Crystal record: Al2InGa2P3As2 (Cm)

Al2InGa2P3As2 was modelled from In3Ga2P3As2 (Cm; itself made from InP by substitution) by replacing 66.7% of the In by Al in an ordered pattern.

How was it computed?
PBE: plane-wave DFT, gave the structure
PET-OMat-S: machine-learned potential, relaxed for itself
r2SCAN: meta-GGA DFT, at the PBE geometry

Computing times, on virtual CPUs of a shared Intel Xeon (Granite Rapids) server
Method | k-points | One run
PBE | 7×7×7 | 3.4 min on 2 CPUs
r2SCAN | 7×7×7 | 6.3 min on 1 CPU
PET-OMat-S | n/a | under 1 s on 1 CPU
One run is the wall time to compute the 10-atom cell from scratch, at fixed geometry with those k-points, plus any analysis of its bands, orbitals and charges, which differs between methods.

The formation energy's elemental references include orthorhombic P.

What does the calculation predict?
Property | PBE | PET-OMat-S | r2SCAN
Band gap (eV) | 1.09 | n/a | 1.58
Formation energy (eV/atom) | −0.418 | −0.409 | n/a
Volume per atom (Å³) | 22.93 | 22.94 | n/a
Bulk modulus (GPa) | n/a | 68 | n/a
Harmonic-mean electron mass (m_e) | 0.094 | n/a | 0.121

In PBE the gap is direct; the valence edge is mainly As p and P p.

What is known of its stability?
At 0 K, PET-OMat-S finds no imaginary vibration in a supercell of 40 atoms. Its PBE energy of mixing from In3Ga2P3As2 and Al3Ga2P3As2 in the Cm structure is +6 meV/atom.

Where are the atoms?
The crystal is monoclinic (Cm). Its primitive cell in extended XYZ format, in Å:
10
Lattice="0 -4.0101 0 6.6661 2.0051 0.0016 1.8201 -2.0051 8.5767" pbc="T T T"
P 5.615 -2.005 2.22
P 1.802 -2.005 4.009
P 4.822 -4.01 5.488
Ga 6.126 0 3.468
Ga 5.409 -2.005 6.71
As 7.82 -2.005 7.301
As 2.361 0 0.273
Al 6.586 -2.005 0.043
Al 2.439 -4.01 5.168
In 3.085 -2.005 1.781

In has 2 As at 2.61 and 2 P at 2.57 Å.